Computed properties of Ba3CaRh8In4 (R-3m)

This crystal was derived from BaRh2In (R-3m) by replacing 25% of the Ba by Ca in an ordered pattern.

The geometry is from r2SCAN (VASP, 520 eV cutoff) under symmetry constraints. Values from PBEsol (VASP) and the machine-learned potential SevenNet-l3i5 follow a separate relaxation.

Computing times, on virtual CPUs of a shared Intel Xeon server
Method | k-points | One run
r2SCAN (VASP) | 5×5×5 | not given
r2SCAN (GPAW) | 5×5×5 | 22 min on 8 CPUs
PBEsol (VASP) | 5×5×5 | not given
SevenNet-l3i5 | n/a | under 1 s on 1 CPU
One run is the wall time to compute the 16-atom cell from scratch, at fixed geometry with those k-points, plus any analysis of its bands, orbitals and charges, which differs between methods.

The density of states is a broadened average over interpolated bands, and can be 20% or more from the value at the Fermi level itself.

The crystal is trigonal (R-3m). Its primitive cell in POSCAR format:
Ba3CaRh8In4
1.0
-4.6407 2.6793 -5.412
4.6407 2.6793 -5.412
0 -5.3586 -5.412
Rh In Ca Ba
8 4 1 3
Direct
0.8309 0.8309 0.8309
0.8197 0.3172 0.3172
0.3172 0.8197 0.3172
0.3172 0.3172 0.8197
0.6828 0.6828 0.1803
0.6828 0.1803 0.6828
0.1803 0.6828 0.6828
0.1691 0.1691 0.1691
0.5 0 0
0.5 0.5 0.5
0 0 0.5
0 0.5 0
0 0 0
0 0.5 0.5
0.5 0 0.5
0.5 0.5 0

Property | r2SCAN | PBEsol | SevenNet-l3i5
Formation energy (eV/atom) | −0.387 | −0.271 | −0.306
Volume per atom (Å³) | 25.23 | 24.43 | 25.24
Bulk modulus (GPa) | n/a | n/a | 48
Density of states within 0.4 eV of E_F (states/eV per atom) | 0.68 | 0.74 | n/a

It has no band gap in r2SCAN, and the states at the Fermi level are mainly Rh d.

At 0 K, SevenNet-l3i5 finds no imaginary vibration at the zone centre. Its r2SCAN energy of mixing from BaRh2In and CaRh2In in the R-3m structure is +7 meV/atom.